Relaxed structures: Ti2TaMoAl8

In Ti2TaMoAl8, a fraction x of the Mo atoms was replaced by W. Every composition used one cell of 24 atoms with 2 of these sites, and the atoms and the lattice relaxed.

Ti2TaMoAl8 (Pm), relaxed in r2SCAN (VASP):
{"group": "Pm", "cell": {"a": 3.899, "b": 7.869, "c": 6.393, "beta": 107.75}, "sites": [["Al", "1a", 0.4998, 0, 0.9996], ["Al", "1b", 0.4983, 0.5, 0.9967], ["Al", "2c", 0.3254, 0.2515, 0.6508], ["Al", "2c", 0.6749, 0.2506, 0.3499], ["Al", "2c", 0.9988, 0.2491, 0.9976], ["Mo", "1b", 0.8514, 0.5, 0.7027], ["Ta", "1b", 0.1511, 0.5, 0.3024], ["Ti", "1a", 0.157, 0, 0.3139], ["Ti", "1a", 0.844, 0, 0.6881]]}

Ti2TaMoAl8 (Pm), relaxed in PBEsol (VASP):
{"group": "Pm", "cell": {"a": 3.9, "b": 7.846, "c": 6.368, "beta": 107.83}, "sites": [["Al", "1a", 0.4997, 0, 0.9992], ["Al", "1b", 0.4979, 0.5, 0.9958], ["Al", "2c", 0.3256, 0.2515, 0.6512], ["Al", "2c", 0.6751, 0.2501, 0.3502], ["Al", "2c", 0.9987, 0.2486, 0.9974], ["Mo", "1b", 0.8507, 0.5, 0.7017], ["Ta", "1b", 0.1522, 0.5, 0.3041], ["Ti", "1a", 0.1567, 0, 0.3136], ["Ti", "1a", 0.844, 0, 0.6878]]}

Ti2TaMoAl8 (Pm), relaxed in GAM (VASP):
{"group": "Pm", "cell": {"a": 3.879, "b": 7.876, "c": 6.333, "beta": 107.83}, "sites": [["Al", "1a", 0.4998, 0, 0.9996], ["Al", "1b", 0.498, 0.5, 0.996], ["Al", "2c", 0.3285, 0.25, 0.6568], ["Al", "2c", 0.6722, 0.2488, 0.3446], ["Al", "2c", 0.9989, 0.2484, 0.9978], ["Mo", "1b", 0.8476, 0.5, 0.6954], ["Ta", "1b", 0.1547, 0.5, 0.3093], ["Ti", "1a", 0.1579, 0, 0.3159], ["Ti", "1a", 0.8428, 0, 0.6854]]}

Ti4Ta2MoWAl16 (Pm), relaxed in PBEsol (VASP) (doubtful: the cells may differ in a second way, such as a distortion that only some of them made, so their differences needn't come from the stated change):
{"group": "Pm", "cell": {"a": 6.354, "b": 7.86, "c": 7.817, "beta": 108.02}, "sites": [["Al", "1a", 0.0021, 0, 0.7509], ["Al", "1a", 0.9995, 0, 0.2494], ["Al", "1b", 0.0173, 0.5, 0.754], ["Al", "1b", 0.9938, 0.5, 0.2493], ["Al", "2c", 0.0014, 0.2492, 0], ["Al", "2c", 0.0042, 0.2489, 0.5016], ["Al", "2c", 0.3472, 0.2465, 0.3368], ["Al", "2c", 0.3479, 0.2573, 0.8366], ["Al", "2c", 0.6475, 0.2529, 0.1623], ["Al", "2c", 0.6527, 0.2472, 0.6625], ["Mo", "1b", 0.2937, 0.5, 0.0896], ["Ta", "1b", 0.6913, 0.5, 0.9177], ["Ta", "1b", 0.694, 0.5, 0.4285], ["Ti", "1a", 0.3123, 0, 0.0783], ["Ti", "1a", 0.3128, 0, 0.5785], ["Ti", "1a", 0.6842, 0, 0.921], ["Ti", "1a", 0.6887, 0, 0.4215], ["W", "1b", 0.3084, 0.5, 0.5617]]}

Ti4Ta2MoWAl16 (Pm), relaxed in GAM (VASP) (doubtful: the cells may differ in a second way, such as a distortion that only some of them made, so their differences needn't come from the stated change):
{"group": "Pm", "cell": {"a": 6.319, "b": 7.879, "c": 7.775, "beta": 107.97}, "sites": [["Al", "1a", 0.0014, 0, 0.7507], ["Al", "1a", 0.9994, 0, 0.2494], ["Al", "1b", 0.0133, 0.5, 0.7532], ["Al", "1b", 0.9964, 0.5, 0.2496], ["Al", "2c", 0.0014, 0.249, 0.0003], ["Al", "2c", 0.0036, 0.2486, 0.5009], ["Al", "2c", 0.3419, 0.2467, 0.3356], ["Al", "2c", 0.3427, 0.2545, 0.8354], ["Al", "2c", 0.6536, 0.2512, 0.1637], ["Al", "2c", 0.6571, 0.247, 0.6638], ["Mo", "1b", 0.3016, 0.5, 0.0872], ["Ta", "1b", 0.6874, 0.5, 0.9171], ["Ta", "1b", 0.6901, 0.5, 0.427], ["Ti", "1a", 0.3146, 0, 0.0785], ["Ti", "1a", 0.3148, 0, 0.5791], ["Ti", "1a", 0.6827, 0, 0.9207], ["Ti", "1a", 0.6859, 0, 0.421], ["W", "1b", 0.312, 0.5, 0.5671]]}

Ti2TaWAl8 (Pm), relaxed in r2SCAN (VASP):
{"group": "Pm", "cell": {"a": 3.901, "b": 7.895, "c": 6.363, "beta": 107.85}, "sites": [["Al", "1a", 0.4997, 0, 0.9994], ["Al", "1b", 0.498, 0.5, 0.9961], ["Al", "2c", 0.3264, 0.2511, 0.6527], ["Al", "2c", 0.6745, 0.25, 0.349], ["Al", "2c", 0.9988, 0.2493, 0.9976], ["Ta", "1b", 0.1536, 0.5, 0.307], ["Ti", "1a", 0.1568, 0, 0.3138], ["Ti", "1a", 0.8438, 0, 0.6877], ["W", "1b", 0.8486, 0.5, 0.6974]]}

Ti2TaWAl8 (Pm), relaxed in PBEsol (VASP):
{"group": "Pm", "cell": {"a": 3.901, "b": 7.875, "c": 6.342, "beta": 107.9}, "sites": [["Al", "1a", 0.4996, 0, 0.9991], ["Al", "1b", 0.4978, 0.5, 0.9956], ["Al", "2c", 0.3265, 0.2507, 0.6529], ["Al", "2c", 0.6746, 0.2494, 0.3492], ["Al", "2c", 0.9988, 0.2489, 0.9976], ["Ta", "1b", 0.1546, 0.5, 0.3089], ["Ti", "1a", 0.1567, 0, 0.3135], ["Ti", "1a", 0.8438, 0, 0.6876], ["W", "1b", 0.8478, 0.5, 0.6958]]}

Ti2TaWAl8 (Pm), relaxed in GAM (VASP):
{"group": "Pm", "cell": {"a": 3.878, "b": 7.896, "c": 6.31, "beta": 107.87}, "sites": [["Al", "1a", 0.4998, 0, 0.9996], ["Al", "1b", 0.4978, 0.5, 0.9955], ["Al", "2c", 0.3293, 0.2499, 0.6584], ["Al", "2c", 0.6721, 0.2486, 0.3444], ["Al", "2c", 0.9988, 0.2488, 0.9976], ["Ta", "1b", 0.1565, 0.5, 0.313], ["Ti", "1a", 0.1578, 0, 0.3157], ["Ti", "1a", 0.8427, 0, 0.6854], ["W", "1b", 0.8451, 0.5, 0.6901]]}
